Relaxed structures: NiAlS2

One point defect at a time was put into NiAlS2: S vacancy; Al-on-Ni antisite; Li interstitial. The perfect cell has 32 atoms. Its lattice was held, and the atoms relaxed.

A neutral S vacancy in NiAlS2 (I-42d), 32-atom cell, spin-polarized, relaxed in r2SCAN:
{"group": "C2", "cell": {"a": 10.523, "b": 10.523, "c": 11.512, "beta": 117.2}, "sites": [["Al", "4c", 0.1594, 0.0269, 0.0999], ["Al", "4c", 0.1843, 0.8033, 0.6371], ["Al", "4c", 0.1908, 0.3151, 0.6277], ["Al", "4c", 0.1918, 0.566, 0.1205], ["Ni", "4c", 0.0256, 0.8695, 0.9135], ["Ni", "4c", 0.051, 0.3104, 0.8604], ["Ni", "4c", 0.0678, 0.0629, 0.385], ["Ni", "4c", 0.0725, 0.5614, 0.3659], ["S", "2a", 0, 0.4349, 0], ["S", "2b", 0, 0.1932, 0.5], ["S", "2b", 0, 0.6768, 0.5], ["S", "4c", 0.1158, 0.702, 0.2322], ["S", "4c", 0.1184, 0.9367, 0.7595], ["S", "4c", 0.1245, 0.4425, 0.7489], ["S", "4c", 0.13, 0.1718, 0.2446], ["S", "4c", 0.2411, 0.1831, 0.0035], ["S", "4c", 0.2481, 0.9296, 0.5074]]}

A neutral S vacancy in NiAlS2 (I-42d), 32-atom cell, spin-polarized, relaxed in PBEsol:
{"group": "C2", "cell": {"a": 10.325, "b": 10.325, "c": 11.601, "beta": 116.43}, "sites": [["Al", "4c", 0.159, 0.0194, 0.098], ["Al", "4c", 0.1869, 0.8059, 0.6403], ["Al", "4c", 0.1882, 0.3144, 0.624], ["Al", "4c", 0.19, 0.5693, 0.1208], ["Ni", "4c", 0.0403, 0.8564, 0.915], ["Ni", "4c", 0.0596, 0.309, 0.8721], ["Ni", "4c", 0.0666, 0.5682, 0.3683], ["Ni", "4c", 0.0682, 0.0612, 0.3756], ["S", "2a", 0, 0.4336, 0], ["S", "2b", 0, 0.1809, 0.5], ["S", "2b", 0, 0.6791, 0.5], ["S", "4c", 0.1123, 0.7028, 0.2359], ["S", "4c", 0.1155, 0.9375, 0.7643], ["S", "4c", 0.1178, 0.439, 0.7487], ["S", "4c", 0.1219, 0.1738, 0.2392], ["S", "4c", 0.2487, 0.692, 0.9916], ["S", "4c", 0.2495, 0.438, 0.4894]]}

A neutral Al-on-Ni antisite in NiAlS2 (I-42d), 32-atom cell, spin-polarized, relaxed in r2SCAN:
{"group": "I-4", "cell": {"a": 7.441, "c": 20.48}, "sites": [["Al", "2d", 0, 0.5, 0.75], ["Al", "4e", 0, 0, 0.2451], ["Al", "4f", 0, 0.5, 0.0001], ["Al", "8g", 0.2386, 0.2482, 0.1209], ["Ni", "2a", 0, 0, 0], ["Ni", "2b", 0, 0, 0.5], ["Ni", "2c", 0, 0.5, 0.25], ["Ni", "8g", 0.2492, 0.2496, 0.3736], ["S", "8g", 0.0022, 0.7461, 0.1874], ["S", "8g", 0.0024, 0.2492, 0.4376], ["S", "8g", 0.0028, 0.248, 0.6861], ["S", "8g", 0.0063, 0.2486, 0.9376]]}

A neutral Al-on-Ni antisite in NiAlS2 (I-42d), 32-atom cell, spin-polarized, relaxed in PBEsol:
{"group": "I-4", "cell": {"a": 7.301, "c": 20.778}, "sites": [["Al", "2d", 0, 0.5, 0.75], ["Al", "4e", 0, 0, 0.244], ["Al", "4f", 0, 0.5, 0.0007], ["Al", "8g", 0.2391, 0.2493, 0.1209], ["Ni", "2a", 0, 0, 0], ["Ni", "2b", 0, 0, 0.5], ["Ni", "2c", 0, 0.5, 0.25], ["Ni", "8g", 0.2464, 0.2512, 0.8738], ["S", "8g", 0.0004, 0.7532, 0.6857], ["S", "8g", 0.006, 0.7406, 0.187], ["S", "8g", 0.0085, 0.2453, 0.9382], ["S", "8g", 0.0092, 0.2445, 0.4371]]}

A neutral Li interstitial in NiAlS2 (I-42d), 32-atom cell, spin-polarized, relaxed in r2SCAN:
33
Lattice="5.2615 -5.2615 0 -5.2615 -5.2615 0 0 5.2615 -10.2398" pbc="T T T"
Al -2.546 -2.662 -10.224
Al 2.658 -2.658 -10.078
Ni 0.164 0.103 -10.095
S -1.235 -4 -8.966
S -3.915 -1.285 -9.047
S 1.335 -1.342 -8.85
S -1.231 1.319 -8.88
Al -2.597 -0.025 -7.699
Ni 0.233 2.564 -7.7
Ni 0.009 -2.674 -7.602
Al 2.729 -0.03 -7.647
S 1.382 -3.96 -6.403
S -1.266 -1.293 -6.416
S 4.128 -1.339 -6.444
S 1.402 1.253 -6.354
Ni 2.644 -2.533 -5.297
Ni -2.616 -2.589 -5.217
Al 0.097 -5.27 -5.114
Al 0 0.022 -5.118
S -1.249 -3.916 -3.925
S 3.942 -3.77 -3.928
S 1.321 -1.368 -3.855
S 1.44 -6.537 -3.798
Ni 0.051 0.168 -2.652
Ni 2.92 -5.248 -2.563
Al 0.054 -2.713 -2.552
Al 0.093 -7.845 -2.536
Li -2.481 -5.313 -2.544
S 1.436 -4.005 -1.304
S -3.831 -3.896 -1.245
S -1.309 -1.468 -1.227
S -1.138 -6.587 -1.144
Ni 0.008 -0.027 -0.213

A neutral Li interstitial in NiAlS2 (I-42d), 32-atom cell, spin-polarized, relaxed in PBEsol:
33
Lattice="5.1627 -5.1627 0 -5.1627 -5.1627 0 0 5.1627 -10.3888" pbc="T T T"
Al -2.499 -2.641 -10.37
Ni 0.126 0.044 -10.329
Al 2.637 -2.575 -10.238
S -1.143 -3.934 -9.101
S -3.863 -1.296 -9.144
S 1.291 -1.266 -9.008
S -1.131 1.288 -9.046
Ni 0.045 -2.606 -7.784
Al -2.521 -0.025 -7.826
Al 2.67 0.018 -7.75
Ni 0.121 2.586 -7.788
S 1.374 -3.826 -6.528
S -1.239 -1.345 -6.519
S 3.989 -1.336 -6.502
S 1.366 1.352 -6.459
Ni 2.626 -2.536 -5.288
Al 0.112 -5.156 -5.206
Ni -2.543 -2.525 -5.205
Al 0.011 0.021 -5.225
S -1.224 -3.834 -3.978
S 3.824 -3.79 -3.951
S 1.418 -6.438 -3.87
S 1.341 -1.32 -3.94
Al 0.08 -7.723 -2.567
Li -2.431 -5.193 -2.594
Ni 2.748 -5.188 -2.621
Al 0.066 -2.637 -2.589
Ni 0.044 0.115 -2.639
S 1.398 -3.967 -1.319
S -1.272 -1.335 -1.274
S -1.153 -6.462 -1.187
S -3.751 -3.859 -1.24
Ni 0.065 -0.049 -0.12
